Relaxed structures: Mg2AgO6I

In Mg2AgO6I, one Ag atom in 4 was replaced by Cu, Zn or Cd. All runs used one cell of 40 atoms, in which the atoms and the lattice relaxed.

Mg2AgO6I (R3), relaxed in r2SCAN:
{"group": "R3", "cell": {"a": 5.304, "c": 14.519}, "sites": [["Ag", "3a", 0, 0, 0.9996], ["I", "3a", 0, 0, 0.5329], ["Mg", "3a", 0, 0, 0.2146], ["Mg", "3a", 0, 0, 0.7323], ["O", "9b", 0.0003, 0.3051, 0.4653], ["O", "9b", 0.0869, 0.7194, 0.2824]]}

Mg2AgO6I (R3), relaxed in PBEsol:
{"group": "R3", "cell": {"a": 5.307, "c": 14.49}, "sites": [["Ag", "3a", 0, 0, 0.9999], ["I", "3a", 0, 0, 0.4674], ["Mg", "3a", 0, 0, 0.2676], ["Mg", "3a", 0, 0, 0.7853], ["O", "9b", 0.0052, 0.31, 0.5356], ["O", "9b", 0.0338, 0.6185, 0.0501]]}

Cu substituting for Ag in Mg2AgO6I (R3), 1 in 4, relaxed in r2SCAN:
{"group": "R3", "cell": {"a": 10.564, "c": 14.51}, "sites": [["Ag", "9b", 0.0008, 0.5002, 0.002], ["Cu", "3a", 0, 0, 0.9633], ["I", "3a", 0, 0, 0.5327], ["I", "9b", 0.0017, 0.5037, 0.5337], ["Mg", "3a", 0, 0, 0.2148], ["Mg", "3a", 0, 0, 0.731], ["Mg", "9b", 0.0053, 0.5028, 0.7334], ["Mg", "9b", 0.1648, 0.3334, 0.5487], ["O", "9b", 0.0014, 0.3484, 0.4681], ["O", "9b", 0.0112, 0.8305, 0.7973], ["O", "9b", 0.0135, 0.7071, 0.9495], ["O", "9b", 0.0174, 0.1958, 0.9497], ["O", "9b", 0.0257, 0.1497, 0.6161], ["O", "9b", 0.1537, 0.1528, 0.4656], ["O", "9b", 0.1679, 0.6814, 0.8005], ["O", "9b", 0.1884, 0.0457, 0.2849]]}

Cu substituting for Ag in Mg2AgO6I (R3), 1 in 4, relaxed in PBEsol:
{"group": "R3", "cell": {"a": 10.571, "c": 14.5}, "sites": [["Ag", "9b", 0.0005, 0.5003, 0.0029], ["Cu", "3a", 0, 0, 0.9606], ["I", "3a", 0, 0, 0.5323], ["I", "9b", 0.0014, 0.5037, 0.5333], ["Mg", "3a", 0, 0, 0.2161], ["Mg", "3a", 0, 0, 0.7309], ["Mg", "9b", 0.0001, 0.4983, 0.2154], ["Mg", "9b", 0.0051, 0.5029, 0.7336], ["O", "9b", 0.0023, 0.8465, 0.4645], ["O", "9b", 0.0035, 0.3484, 0.4669], ["O", "9b", 0.0084, 0.8274, 0.796], ["O", "9b", 0.0134, 0.7053, 0.9507], ["O", "9b", 0.0165, 0.1923, 0.9502], ["O", "9b", 0.0234, 0.1499, 0.6169], ["O", "9b", 0.1699, 0.6807, 0.8004], ["O", "9b", 0.1879, 0.478, 0.9527]]}

Zn substituting for Ag in Mg2AgO6I (R3), 1 in 4, relaxed in r2SCAN:
{"group": "R3", "cell": {"a": 10.577, "c": 14.542}, "sites": [["Ag", "9b", 0.0004, 0.5005, 0.0037], ["I", "3a", 0, 0, 0.5322], ["I", "9b", 0.0013, 0.505, 0.5318], ["Mg", "3a", 0, 0, 0.2175], ["Mg", "3a", 0, 0, 0.7281], ["Mg", "9b", 0.0009, 0.498, 0.2153], ["Mg", "9b", 0.0014, 0.4996, 0.7333], ["O", "9b", 0, 0.8463, 0.465], ["O", "9b", 0.0046, 0.3479, 0.4679], ["O", "9b", 0.0066, 0.8303, 0.7972], ["O", "9b", 0.0129, 0.7064, 0.9491], ["O", "9b", 0.0159, 0.1897, 0.9517], ["O", "9b", 0.0253, 0.1497, 0.6159], ["O", "9b", 0.1698, 0.6787, 0.7985], ["O", "9b", 0.1886, 0.4762, 0.9517], ["Zn", "3a", 0, 0, 0.9691]]}

Zn substituting for Ag in Mg2AgO6I (R3), 1 in 4, relaxed in PBEsol:
{"group": "R3", "cell": {"a": 10.581, "c": 14.522}, "sites": [["Ag", "9b", 0.1663, 0.8329, 0.339], ["I", "3a", 0, 0, 0.5316], ["I", "9b", 0.0007, 0.5042, 0.5313], ["Mg", "3a", 0, 0, 0.2176], ["Mg", "3a", 0, 0, 0.7283], ["Mg", "9b", 0.0009, 0.4986, 0.2159], ["Mg", "9b", 0.0015, 0.4998, 0.7331], ["O", "9b", 0.003, 0.8462, 0.4638], ["O", "9b", 0.0046, 0.8275, 0.7961], ["O", "9b", 0.0072, 0.3483, 0.466], ["O", "9b", 0.0138, 0.7045, 0.9502], ["O", "9b", 0.0152, 0.1888, 0.9525], ["O", "9b", 0.0228, 0.1498, 0.6167], ["O", "9b", 0.1716, 0.6785, 0.798], ["O", "9b", 0.1856, 0.4768, 0.9521], ["Zn", "3a", 0, 0, 0.9685]]}

Cd substituting for Ag in Mg2AgO6I (R3), 1 in 4, relaxed in r2SCAN:
{"group": "R3", "cell": {"a": 10.621, "c": 14.514}, "sites": [["Ag", "9b", 0.1669, 0.8325, 0.3348], ["Cd", "3a", 0, 0, 0.0063], ["I", "3a", 0, 0, 0.533], ["I", "9b", 0.0008, 0.5016, 0.5311], ["Mg", "3a", 0, 0, 0.2212], ["Mg", "3a", 0, 0, 0.7306], ["Mg", "9b", 0.0008, 0.4996, 0.2142], ["Mg", "9b", 0.1682, 0.3385, 0.0658], ["O", "9b", 0.0008, 0.8478, 0.465], ["O", "9b", 0.0033, 0.346, 0.4656], ["O", "9b", 0.0094, 0.8306, 0.7965], ["O", "9b", 0.0157, 0.7081, 0.9483], ["O", "9b", 0.0167, 0.2014, 0.9497], ["O", "9b", 0.0264, 0.1498, 0.6159], ["O", "9b", 0.1722, 0.6778, 0.7957], ["O", "9b", 0.1871, 0.044, 0.2839]]}

Cd substituting for Ag in Mg2AgO6I (R3), 1 in 4, relaxed in PBEsol:
{"group": "R3", "cell": {"a": 10.625, "c": 14.49}, "sites": [["Ag", "9b", 0.167, 0.8325, 0.3368], ["Cd", "3a", 0, 0, 0.006], ["I", "3a", 0, 0, 0.5324], ["I", "9b", 0.0003, 0.5011, 0.5306], ["Mg", "3a", 0, 0, 0.2209], ["Mg", "3a", 0, 0, 0.7307], ["Mg", "9b", 0.0009, 0.5001, 0.2148], ["Mg", "9b", 0.1681, 0.3383, 0.0657], ["O", "9b", 0.0038, 0.8478, 0.4638], ["O", "9b", 0.0062, 0.3467, 0.4639], ["O", "9b", 0.0072, 0.8278, 0.7955], ["O", "9b", 0.0163, 0.2005, 0.9506], ["O", "9b", 0.0164, 0.7057, 0.9491], ["O", "9b", 0.0238, 0.1499, 0.6167], ["O", "9b", 0.1702, 0.1596, 0.1285], ["O", "9b", 0.1865, 0.0405, 0.2842]]}
